Relaxed structures: HfSnSe4

The crystal structure of HfSnSe4 was changed from R-3m to I41/a or Cmmm. The composition was held, and the atoms and the lattice relaxed within each structure's symmetry.

HfSnSe4 (I41/a), relaxed in PBEsol (VASP):
{"group": "I4_1/a", "origin": 2, "cell": {"a": 6.46, "c": 13.744}, "sites": [["Hf", "4b", 0, 0.25, 0.625], ["Se", "16f", 0.2001, 0.4603, 0.7808], ["Sn", "4a", 0, 0.25, 0.125]]}
